DyNiSn (Pnma)

The starting structure is Materials Project mp-510152.

VASP relaxed the atoms and the lattice in PBE, with PBE PAW potentials (Ni_pv, Sn_d, Dy_3), a 520 eV cutoff, Gaussian smearing of 0.1 eV and 4×6×4 k-points along the computed cell's own vectors. The spins are collinear and spin–orbit coupling is left out, so no moment has an orbital part. An atom's moment is the part within a sphere round it, so the atoms' moments needn't add up to the cell's.

Computing times, on virtual CPUs of a shared server
Method | k-points | Work | Runs | Total CPU time
PBE (VASP) | 4×6×4 | 1 cell of 12 atoms, relaxed | 6 | 7.3 h
A total includes any relaxation, mostly from another method's geometry, and further runs for band edges, spin states, other properties or references, whose cells and meshes can differ.

The 4f electrons of Dy are frozen in the core, as in Dy³⁺, so no computed moment includes theirs. By Hund's rules the free ion has 10 μB, from spin and orbit together, and a crystal's field can lower that. The PBE formation energy is against the pure elements, each relaxed by the same method, and has no fitted corrections. In a test on known compounds, such values lay typically 0.05 eV per atom from measured enthalpies, and over 0.18 in one case of ten. It doesn't show whether the crystal is stable against other compounds.

Property | Method and value
Net spin moment of the 12-atom cell, without the 4f electrons of Dy | PBE gives 0.00 μB
Formation energy | PBE gives −0.675 eV/atom
Volume | PBE gives 20.33 Å³ per atom

In PBE the state given has no atom with a moment of 0.1 μB or more, and no gap or one of under 0.1 eV. Its spins started with sizes of 1.5 μB on Ni. The crystal was first relaxed from a start with parallel spins, and two other patterns of signs were then tried at that geometry. Both ended with much the same moments as the first. An order that wasn't tried may lie lower. The relaxation kept the symmetry of the atoms and their starting spins. Any distortions of under 0.02 Å were then averaged out.

The crystal is orthorhombic, Pnma (No. 62), with a = 7.135 Å, b = 4.460 Å, c = 7.666 Å. These and the sites are of the conventional cell, and the computed one has 12 atoms.

Element | Site | Position | Spin moment in PBE, without the 4f electrons of Dy (μB)
Ni | 4c | 0.2036, 1/4, 0.9131 | 0.00
Sn | 4c | 0.1860, 3/4, 0.0858 | 0.00
Dy | 4c | 0.4855, 1/4, 0.1989 | 0.00

The measured lattice constant b is 4.439 Å (quoted by Beirne, 2002; one of 2 reports), while PBE gives 4.460 Å. The measured lattice constant a is 7.112 Å (quoted by Beirne, 2002; one of 2 reports), while PBE gives 7.135 Å. The measured lattice constant c is 7.656 Å (quoted by Beirne, 2002; one of 2 reports), while PBE gives 7.666 Å.